CdPtCl6 (R-3)

This crystal was modelled from CdPtF6 (R-3) by replacing F by Cl.

Method
PBEsol: plane-wave DFT (GPAW), gave the structure
HSE06@PBE: hybrid DFT (GPAW), at the PBEsol geometry
SevenNet-l3i5: machine-learned potential, relaxed for itself

Computing times, on virtual CPUs of a shared server
Method | k-points | One run
PBEsol (GPAW) | 5×5×5 | 5.8 min on 2 CPUs
HSE06@PBE (GPAW) | 3×3×3 | 3.4 min on 2 CPUs
SevenNet-l3i5 | n/a | 1.3 s on 1 CPU
One run is the wall time to compute the 8-atom cell from scratch, at fixed geometry with those k-points, plus any analysis of its bands, orbitals and charges, which differs between methods.

The HSE06@PBE k-mesh misses a band edge, which was reached by a step of 0.26 eV along the PBEsol bands. Spin-orbit coupling is left out of the properties listed below, though the crystal holds Pt. In PBEsol, the conduction edge lies off the points of symmetry and was only roughly located, which at times puts the electron mass 10% or more off.

Structure
The crystal is trigonal (R-3). Its primitive cell in extended XYZ format, in Å:
8
Lattice="3.0366 -1.7532 -5.594 -3.0366 -1.7532 -5.594 0 3.5064 -5.594" pbc="T T T"
Cl -1.056 -1.588 -9.722
Cl -0.848 1.709 -9.722
Cl -1.904 0.121 -7.06
Cl 0.848 -1.709 -7.06
Cl 1.056 1.588 -7.06
Cl 1.904 -0.121 -9.722
Cd 0 0 0
Pt 0 0 -8.391

Cd has 6 Cl at 2.63 Å; Pt has 6 Cl at 2.33 Å.

Properties
Property | Method and value
Band gap (eV) | PBEsol gives 1.34, HSE06@PBE gives 2.68
Formation energy (eV/atom) | PBEsol gives −0.708, SevenNet-l3i5 gives −0.648
Volume per atom (Å³) | PBEsol gives 22.34, SevenNet-l3i5 gives 23.46
Bulk modulus (GPa) | SevenNet-l3i5 gives 29
Harmonic-mean electron mass (m_e) | PBEsol gives 1.101
Shear modulus (GPa) | SevenNet-l3i5 gives 11
Debye temperature from elasticity (K) | SevenNet-l3i5 gives 184
Highest TO phonon at Γ (cm⁻¹) | SevenNet-l3i5 gives 323

In PBEsol the gap is indirect; the valence edge is mainly Cl p and Pt d; the conduction edge is mainly Pt d and Cl p.

Stability
At 0 K, local-orbital PBE in the program SIESTA finds no imaginary vibration at the zone centre.